Computed properties of AgIn2Ge2 (I41/amd)

The starting structure is that of Li2AgSn2 (I4_1/amd), with Sn replaced by Ge and Li replaced by In.

Method
Structure relaxed by PBE in the program VASP. Relaxed separately: the machine-learned potential PET-OMAD-S.

Computing times, on virtual CPUs of a shared server
Method | k-points | One run
PBE (VASP) | 7×7×7 | 2.8 min on 4 CPUs
rSCAN (VASP) | 7×7×7 | 4.7 min on 6 CPUs
PET-OMAD-S | n/a | under 1 s on 1 CPU
One run is the wall time to compute the 10-atom cell from scratch, at fixed geometry with those k-points, plus any analysis of its bands, orbitals and charges, which differs between methods.

A machine-learned potential finds that this structure, once disturbed, distorts and gains at least 39 meV per atom. The density of states is a broadened average over interpolated bands, and can be 20% or more from the value at the Fermi level itself.

Structure
The crystal is tetragonal (I41/amd). Its primitive cell in JSON:
{"lattice_angstrom": [[0.0, -4.908, 0.0], [-4.908, 0.0, 0.0], [2.454, -2.454, -9.915]], "species": ["Ge", "Ge", "Ge", "Ge", "Ag", "Ag", "In", "In", "In", "In"], "fractional": [[0.8392, 0.1608, 0.3217], [0.5892, 0.9108, 0.8217], [0.9108, 0.5892, 0.1783], [0.1608, 0.8392, 0.6783], [0.25, 0.25, 0.5], [0.5, 0.5, 0.0], [0.3201, 0.6799, 0.3599], [0.0701, 0.4299, 0.8599], [0.4299, 0.0701, 0.1401], [0.6799, 0.3201, 0.6401]]}

Properties
Method | Formation energy (eV/atom) | Volume per atom (Å³) | Density of states at E_F (states/eV per atom)
PBE | 0.171 | 23.88 | 0.42
PET-OMAD-S | 0.159 | 22.49 | n/a

It has no band gap in PBE. With 9×9×9 k-points in place of 7×7×7, PBE gives a density of states at E_F of 0.36 states/eV per atom.

Stability
At 0 K, PET-OMAD-S finds it unstable against strain. In PBE it is unstable against its elements.